Computed properties of MnFe3Pt3Ni (Pmm2)

The starting structure is that of FePt (P4/mmm), with 1/4 of the Pt replaced by Ni and 1/4 of the Fe replaced by Mn in one ordered arrangement.

How was it computed?
VASP relaxed the cell in PBEsol, with PBE PAW potentials (Mn_pv, Fe, Ni, Pt), a 500 eV cutoff, Gaussian smearing of 0.1 eV. That geometry also served for r2SCAN (VASP) and v2-sregTM (VASP). A copy was also relaxed with the machine-learned potential SevenNet-0.

Computing times, on virtual CPUs of a shared Intel Xeon server
Method | k-points | One run
PBEsol (VASP) | 14×11×4 | not given
r2SCAN (VASP) | 14×11×4 | not given
v2-sregTM (VASP) | 14×11×4 | not given
SevenNet-0 | n/a | under 1 s on 1 CPU
PBEsol+DMFT (w2dynamics) | 14×10×4 | 24 min on 16 CPUs
One run is the wall time to compute the 8-atom cell from scratch, at fixed geometry with those k-points, plus any analysis of its bands, orbitals and charges, which differs between methods. DMFT's k-points and times are for primitive cells, which can have fewer atoms, and one run covers its bands and all the iterations of its loop.

The formation energy's elemental references include antiferromagnetic fcc Mn. v2-sregTM is a simplified and regularised form of Tao and Mo's meta-GGA. The density of states is a broadened average over interpolated bands, and can be 20% or more from the value at the Fermi level itself. The spins were started parallel, and another order may lie lower. A review of the runs doubts the density of states from r2SCAN (VASP), as the average over energy may be far from the value at the Fermi level itself, and can even change the other way.

Where are the atoms?
The crystal is orthorhombic (Pmm2). Its primitive cell in extended XYZ format, in Å:
8
Lattice="2.6791 0 0 0 3.6595 0 0 0 10.6046" pbc="T T T"
Mn 0 0 7.841
Fe 0 0 0.013
Fe 0 0 5.347
Fe 0 0 2.7
Ni 1.34 1.83 6.604
Pt 1.34 1.83 9.216
Pt 1.34 1.83 4.058
Pt 1.34 1.83 1.338

What is known of its stability?
At 0 K, SevenNet-0 finds almost no stiffness against one strain.

What does the calculation predict?
Property | Method and value
Formation energy (eV/atom) | PBEsol gives −0.138, SevenNet-0 gives −0.156
Spin moment per atom (μB) | PBEsol gives 1.68, r2SCAN gives 1.84, v2-sregTM gives 1.74
Volume per atom (Å³) | PBEsol gives 13.00, SevenNet-0 gives 13.44
Density of states at E_F (states/eV per atom) | PBEsol gives 0.80, r2SCAN gives 0.56, v2-sregTM gives 0.62

It has no band gap in PBEsol, and the states at the Fermi level are mainly Fe d and Pt d. Dynamical mean-field theory (PBEsol+DMFT in w2dynamics; U = 6.6 eV and J = 0.82 eV on Fe d; U = 6 eV and J = 0.76 eV on Mn d; U = 8.5 eV and J = 0.93 eV on Ni d) describes the paramagnet at 600 K. Such results depend on U and J. The paramagnet is a bad metal, in which d electrons of Mn and Fe scatter too strongly to form quasiparticles, so it has no mass enhancement. It has unscreened d moments of up to 3.6 μB.